Relaxed structures: Zr5CN4

One point defect at a time was put into Zr5CN4: Zr vacancy (site 1 of 3); C interstitial. The perfect cell has 30 atoms. Its lattice was held, and the atoms relaxed.

A neutral Zr vacancy (site 1 of 3) in Zr5CN4 (R-3m), 30-atom cell, relaxed in PBEsol (VASP):
29
Lattice="-4.8626 -2.8074 0 4.8626 -2.8074 0 1.6209 0.9358 13.1958" pbc="T T T"
N 1.619 -4.678 1.295
N 0 -1.874 1.295
N 3.243 -1.871 1.306
Zr -0.024 -3.757 2.596
Zr 3.242 -3.714 2.598
Zr 1.646 -0.95 2.598
N -1.617 -2.813 3.907
N 1.621 -2.808 3.907
N 4.86 -2.801 3.907
Zr -3.239 -1.874 5.281
Zr -0.001 -1.868 5.281
Zr 3.237 -1.874 5.308
C -0.002 -3.744 6.601
C 3.243 -3.741 6.61
C 1.623 -0.936 6.61
Zr -1.589 -2.823 7.957
Zr 1.591 -2.825 7.956
Zr 4.865 -2.772 7.957
N -3.144 -1.928 9.259
N 3.142 -1.929 9.264
N 0 -1.758 9.259
Zr 3.241 -3.742 10.562
Zr 1.622 -0.937 10.562
N -1.701 -2.762 11.931
N 1.701 -2.761 11.93
N -0.001 -0.093 11.931
Zr 1.563 -4.646 13.159
Zr -0.001 -1.938 13.159
Zr 3.299 -1.839 13.16

A neutral C interstitial in Zr5CN4 (R-3m), 30-atom cell, relaxed in PBEsol (VASP):
{"group": "P-1", "cell": {"a": 5.615, "b": 5.615, "c": 13.328, "alpha": 81.93, "beta": 85.97, "gamma": 60.0}, "sites": [["C", "2i", 0.1715, 0.6711, 0.5], ["C", "2i", 0.4099, 0.1002, 0.4698], ["N", "2i", 0.1425, 0.0857, 0.2913], ["N", "2i", 0.157, 0.477, 0.0981], ["N", "2i", 0.1752, 0.8585, 0.9019], ["N", "2i", 0.2009, 0.2296, 0.7097], ["N", "2i", 0.4841, 0.4271, 0.2913], ["N", "2i", 0.493, 0.8087, 0.098], ["Zr", "1e", 0.5, 0.5, 0], ["Zr", "2i", 0.1188, 0.4195, 0.3855], ["Zr", "2i", 0.1514, 0.7865, 0.1946], ["Zr", "2i", 0.1665, 0.1664, 0.0007], ["Zr", "2i", 0.1812, 0.9483, 0.6011], ["Zr", "2i", 0.1844, 0.5498, 0.8056], ["Zr", "2i", 0.482, 0.7147, 0.3989], ["Zr", "2i", 0.4839, 0.1178, 0.195]]}
